Relaxed structures: Ge3Si3N8

One point defect at a time was put into Ge3Si3N8: N vacancy (site 3 of 4); N vacancy (site 4 of 4). The perfect cell has 28 atoms. Its lattice was held, and the atoms relaxed.

A neutral N vacancy (site 3 of 4) in Ge3Si3N8 (C2), 28-atom cell, spin-polarized, relaxed in r2SCAN (VASP):
27
Lattice="4.6402 0 4.6545 0 6.6332 0 -4.7152 0 4.726" pbc="T T T"
Si -0.031 5.828 0.045
N -0.904 0.221 1.149
N -1.151 2.981 1.487
Ge 0.638 3.314 1.722
Ge 2.292 0.76 2.325
Ge -2.327 4.09 2.368
Ge -0.812 0.199 3.065
N 1.079 6.408 3.284
N 3.172 1.837 3.539
N 0.941 3.568 3.542
N -1.482 5.144 3.579
N 3.451 4.841 3.841
Si -2.99 1.537 4.067
Si 1.72 5.017 4.093
Si 0.075 2.598 4.707
Si 2.894 1.622 5.238
Si -1.811 4.949 5.245
N 1.178 1.538 5.565
N -3.532 4.833 5.551
N -3.191 1.822 5.767
N -0.911 3.554 5.823
N 1.433 5.147 5.796
N -1.245 6.399 6.025
Ge 0.54 6.63 6.404
Ge -0.659 3.323 7.656
N 1.148 3.006 7.955
N 0.725 0.165 8.244

A neutral N vacancy (site 3 of 4) in Ge3Si3N8 (C2), 28-atom cell, spin-polarized, relaxed in PBE (VASP):
27
Lattice="4.6735 0 4.6889 0 6.6858 0 -4.7566 0 4.7684" pbc="T T T"
Si -0.029 5.877 0.044
N -0.913 0.222 1.152
N -1.164 2.999 1.503
Ge 0.64 3.343 1.739
Ge 2.31 0.763 2.344
Ge -2.348 4.119 2.391
Ge -0.812 0.2 3.09
N 1.093 6.45 3.307
N 3.194 1.851 3.567
N 0.946 3.597 3.573
N -1.494 5.181 3.61
N 3.477 4.88 3.873
Si -3.021 1.558 4.11
Si 1.736 5.055 4.129
Si 0.063 2.622 4.741
Si 2.911 1.632 5.276
Si -1.831 4.989 5.286
N 1.179 1.554 5.605
N -3.564 4.872 5.596
N -3.226 1.836 5.822
N 1.441 5.186 5.842
N -0.926 3.583 5.871
N -1.259 6.452 6.068
Ge 0.543 6.684 6.453
Ge -0.674 3.35 7.719
N 1.147 3.031 8.021
N 0.73 0.171 8.312

A neutral N vacancy (site 4 of 4) in Ge3Si3N8 (C2), 28-atom cell, spin-polarized, relaxed in r2SCAN (VASP):
27
Lattice="4.6402 0 4.6545 0 6.6332 0 -4.7152 0 4.726" pbc="T T T"
N -0.921 0.225 1.118
N -1.159 3.054 1.403
Ge 0.668 3.376 1.809
Ge 2.302 0.748 2.314
Ge -2.336 4.067 2.359
Ge -0.623 0.025 2.946
N 1.144 6.302 3.277
N 3.096 1.875 3.537
N -1.413 5.108 3.57
N 3.434 4.839 3.828
N -1.188 1.555 3.874
Si 1.701 4.899 4.139
Si -2.944 1.653 4.151
Si 4.625 5.861 4.639
Si -0.026 2.571 4.752
Si 2.878 1.665 5.24
Si -1.816 4.972 5.253
N 1.147 1.531 5.513
N -3.535 4.869 5.457
N -3.268 1.809 5.825
N -0.985 3.545 5.838
N 1.426 5.16 5.825
N -1.224 6.357 6.097
Ge 0.553 0.019 6.422
Ge -0.679 3.336 7.658
N 1.112 3.03 7.946
N 0.822 0.239 8.241
